Relaxed structures: HfZrH4

The amount of F in HfZrH4 was varied, by putting it in place of one H atom (6-fold site) in cells of 24 and 6 atoms. In each cell the atoms and the lattice relaxed.

F substituting for H (6-fold site) in HfZrH4 (C2/m), 6.25% F, relaxed in PBE (GPAW):
24
Lattice="5.7599 3.5177 -0.0795 -5.7599 3.5177 0.0795 -1.2955 -3.5177 5.5069" pbc="T T T"
Hf 5.659 3.518 -0.07
Hf 0.022 3.518 0.004
H 2.007 3.518 0.614
H -0.886 1.77 0.68
F -3.776 3.518 0.698
H -0.886 5.265 0.68
H 3.118 1.757 1.998
H 0.242 3.518 2.047
H 0.196 0 2.074
H -2.642 1.761 2.078
Zr 2.237 3.518 2.688
Zr 2.214 0 2.8
Zr -0.659 1.777 2.767
Zr -0.659 5.258 2.767
H 1.338 1.774 3.413
H -1.531 0 3.466
H -4.422 1.744 3.493
H -1.556 3.518 3.479
H -0.405 -1.756 4.842
H 2.477 0 4.786
H -0.405 1.756 4.842
H -3.239 0 4.85
Hf 1.646 -1.694 5.423
Hf 1.646 1.694 5.423

F substituting for H (6-fold site) in HfZrH4 (C2/m), 25% F, relaxed in PBE (GPAW):
6
Lattice="2.7261 -1.5759 -0.1391 2.7261 1.5759 -0.1391 -1.4075 0 8.104" pbc="T T T"
F 1.858 0 0.687
H 0.175 0 3.422
Zr 2.045 0 4.358
H 3.91 0 5.209
H 2.154 0 6.477
Hf 4.015 0 7.237
